Tetragonal YPt2Sn2 from first principles

YPt2Sn2 was built from YPt2Si2 (I4/mmm) by replacing Si by Sn.

Method
VASP relaxed the cell in PBE, with PBE PAW potentials (Y_sv, Sn_d, Pt), a 450 eV cutoff, Gaussian smearing of 0.1 eV. A copy was also relaxed with the machine-learned potential PET-OMat-S.

Computing times, on virtual CPUs of a shared server
Method | k-points | One run
PBE (VASP) | 9×9×9 | 1.8 min on 1 CPU
PET-OMat-S | n/a | under 1 s on 1 CPU
One run is the wall time to compute the 5-atom cell from scratch, at fixed geometry with those k-points, plus any analysis of its bands, orbitals and charges, which differs between methods.

A machine-learned potential finds that this structure, once disturbed, distorts and gains at least 88 meV per atom. The density of states is a broadened average over interpolated bands, and can be 20% or more from the value at the Fermi level itself.

Properties
Property | Method and value
Formation energy (eV/atom) | PBE gives −0.619, PET-OMat-S gives −0.628
Volume per atom (Å³) | PBE gives 22.85, PET-OMat-S gives 22.64
Density of states at E_F (states/eV per atom) | PBE gives 0.52

It has no band gap in PBE, and the states at the Fermi level are mainly Pt d and Y d.

Stability
At 0 K, PET-OMat-S finds it unstable, with imaginary vibration at the zone centre (down to 51i cm⁻¹).

Structure
The crystal is tetragonal (I4/mmm). Its primitive cell in POSCAR format:
YPt2Sn2
1.0
-4.6877 0 0
0 4.6877 0
2.3439 -2.3439 -5.1997
Sn Y Pt
2 1 2
Direct
0.3674 0.3674 0.7348
0.6326 0.6326 0.2652
0 0 0
0.75 0.25 0.5
0.25 0.75 0.5